Computed properties of MnAg2Zn (P4/mmm)

This crystal was built from MnAu2Zn (P4/mmm) by replacing Au by Ag.

Structure relaxed by PBEsol in the program VASP. Also run on that structure: the hybrid HSE06 (our DFT code).

Computing times, on virtual CPUs of a shared AMD EPYC server
Method | k-points | One run
PBEsol (VASP) | 13×13×6 | not given
HSE06 (our DFT code) | 11×11×5 | 29 s on 8 CPUs
HSEsol (our DFT code) | 11×11×5 | 30 s on 8 CPUs
PBEsol+DMFT (w2dynamics) | 18×18×8 | not given
One run is the wall time to compute the 4-atom cell from scratch, at fixed geometry with those k-points, plus any analysis of its bands, orbitals and charges, which differs between methods. DMFT's k-points and times are for primitive cells, which can have fewer atoms, and one run covers its bands and all the iterations of its loop.

The formation energy's elemental references include antiferromagnetic fcc Mn. The anisotropy is the energy with the spins across an axis, as a mean over such directions, less that with them along it. Here that axis is the crystal's main axis of symmetry. It is the spin-orbit part alone, with no dipolar or shape energy, for a perfectly ordered crystal at 0 K, from the magnetic force theorem on a finer k-mesh than the one listed (in the first method, 22×22×9). In tests on 17 metals, PBEsol gave the measured sign for 16, but came within a factor of two for only 10. HSE06 tends to make a metal's bands too wide and its moments too large, so a GGA is often nearer to measurement. Bulk MnAg2Zn was computed with parallel spins. At its relaxed geometry under PBEsol, the lower of two antiparallel starts ends about 75 meV per magnetic atom lower, so the moment, gap and stability given are not the ground state's.

data_MnAg2Zn
_symmetry_space_group_name_H-M 'P4/mmm'
_symmetry_Int_Tables_number 123
_cell_length_a 2.976
_cell_length_b 2.976
_cell_length_c 6.962
_cell_angle_alpha 90
_cell_angle_beta 90
_cell_angle_gamma 90
loop_
_atom_site_label
_atom_site_fract_x
_atom_site_fract_y
_atom_site_fract_z
Mn1 0 0 0
Zn1 0 0 0.5
Ag1 0.5 0.5 0.2564

Formation energy (eV/atom): PBEsol gives 0.162
Spin moment per atom (μB): PBEsol gives 0.99, HSE06 gives 1.11
Volume per atom (Å³): PBEsol gives 15.42
Magnetocrystalline anisotropy (positive for an easy axis), in meV/atom: PBEsol gives 0.025

It has no band gap in PBEsol. It has none in HSE06 or HSEsol either. r2SCAN in our DFT code has no result, as it relaxes the crystal to another structure. Dynamical mean-field theory (PBEsol+DMFT in w2dynamics; U = 6 eV and J = 0.76 eV on Mn d) describes the paramagnet at 600 K. Such results depend on U and J. The paramagnet is a metal whose carriers scatter strongly off the large moments of Mn, so no mass enhancement is given. It has unscreened d moments of up to 3.8 μB.

At 0 K, PBEsol finds no imaginary vibration at the zone centre. In PBEsol it is unstable against its elements.